Relaxed structures: PtTe

One point defect at a time was put into PtTe: Pt-on-Te antisite; Pt vacancy; Te-on-Pt antisite. The perfect cell has 28 atoms. Its lattice was held, and the atoms relaxed.

A neutral Pt vacancy in PtTe (R-3m), 28-atom cell, relaxed in PBEsol (VASP):
{"group": "R3", "cell": {"a": 10.47, "c": 19.905}, "sites": [["Pt", "3a", 0, 0, 0.7967], ["Pt", "9b", 0.0499, 0.8102, 0.7241], ["Pt", "9b", 0.0506, 0.8097, 0.4652], ["Pt", "9b", 0.1438, 0.429, 0.0588], ["Pt", "9b", 0.1606, 0.4537, 0.7912], ["Te", "3a", 0, 0, 0.3308], ["Te", "3a", 0, 0, 0.5257], ["Te", "9b", 0.0428, 0.8325, 0.0118], ["Te", "9b", 0.0449, 0.8042, 0.1973], ["Te", "9b", 0.1257, 0.4284, 0.5194], ["Te", "9b", 0.1467, 0.4265, 0.3282]]}

A neutral Te-on-Pt antisite in PtTe (R-3m), 28-atom cell, relaxed in PBEsol (VASP):
{"group": "R3", "cell": {"a": 10.47, "c": 19.905}, "sites": [["Pt", "3a", 0, 0, 0.7973], ["Pt", "9b", 0.0442, 0.8076, 0.7251], ["Pt", "9b", 0.0488, 0.8118, 0.4656], ["Pt", "9b", 0.1407, 0.4234, 0.8003], ["Pt", "9b", 0.1426, 0.4281, 0.0593], ["Te", "3a", 0, 0, 0.067], ["Te", "3a", 0, 0, 0.3306], ["Te", "3a", 0, 0, 0.5283], ["Te", "9b", 0.0485, 0.8052, 0.1969], ["Te", "9b", 0.0535, 0.7847, 0.9858], ["Te", "9b", 0.1398, 0.4295, 0.3306], ["Te", "9b", 0.1468, 0.4303, 0.5286]]}
